Co4Fe2AlGa (Pmmn)

Co4Fe2AlGa was derived from Co2FeAl (Fm-3m) by making a 2 + 2 superlattice of Al and Ga (110) planes.

Method
VASP relaxed the cell in PBEsol, with PBE PAW potentials (Al, Fe, Co, Ga_d), a 450 eV cutoff, Gaussian smearing of 0.1 eV. That geometry also served for the hybrid HISS (our DFT code). A copy was also relaxed with r2SCAN (our DFT code).

Computing times, on virtual CPUs of a shared AMD EPYC server
Method | k-points | One run
PBEsol (VASP) | 9×6×4 | not given
r2SCAN (our DFT code) | 9×6×4 | 1.7 min on 2 CPUs
HISS (our DFT code) | 9×6×4 | 2.6 min on 16 CPUs
PBEsol+DMFT (w2dynamics) | 10×6×4 | not given
One run is the wall time to compute the 16-atom cell from scratch, at fixed geometry with those k-points, plus any analysis of its bands, orbitals and charges, which differs between methods. DMFT's k-points and times are for primitive cells, which can have fewer atoms, and one run covers its bands and all the iterations of its loop.

The anisotropy is the energy with the spins across an axis, as a mean over such directions, less that with them along it. Here that axis is the orthorhombic axis of 7.96 Å. It is the spin-orbit part alone, with no dipolar or shape energy, for a perfectly ordered crystal at 0 K, from the magnetic force theorem on a finer k-mesh than the one listed (in the first method, 16×12×8). In tests on 17 metals, PBEsol gave the measured sign for 16, but came within a factor of two for only 10. HISS tends to make a metal's bands too wide and its moments too large, so a GGA is often nearer to measurement. HISS is a doubly range-separated hybrid on PBE, with exact exchange only at middle range. The spins were started parallel, and another order may lie lower.

Structure
The crystal is orthorhombic, Pmmn (No. 59, origin choice 1), with a = 3.980 Å, b = 5.625 Å, c = 7.965 Å. Its sites are Ga 2b (1/2, 0, 0.125); Al 2b (0, 1/2, 0.375); Fe 2a (0, 0, 0.874), 2a (0, 0, 0.376); Co 4e (0, 0.250, 0.126), 4e (0, 0.250, 0.625).

Properties
Formation energy (eV/atom): PBEsol gives −0.300, r2SCAN gives −0.339
Spin moment per atom (μB): PBEsol gives 1.24, HISS gives 1.41, r2SCAN gives 1.28
Volume per atom (Å³): PBEsol gives 11.15, r2SCAN gives 11.37
Magnetocrystalline anisotropy (positive for an easy axis), in meV/atom: PBEsol gives 0.001, r2SCAN gives 0.000

It has no band gap in PBEsol, and the states at the Fermi level are mainly Co d and Fe d. It has none in HISS either. Dynamical mean-field theory (PBEsol+DMFT in w2dynamics; U = 7.3 eV and J = 0.88 eV on Co d; U = 6.6 eV and J = 0.82 eV on Fe d) describes the paramagnet at 600 K. Such results depend on U and J. The paramagnet is a bad metal, in which d electrons of Fe scatter too strongly to form quasiparticles, so it has no mass enhancement. It has unscreened d moments of up to 2.6 μB.

Stability
At 0 K, PBEsol in our DFT code finds no imaginary vibration at the zone centre.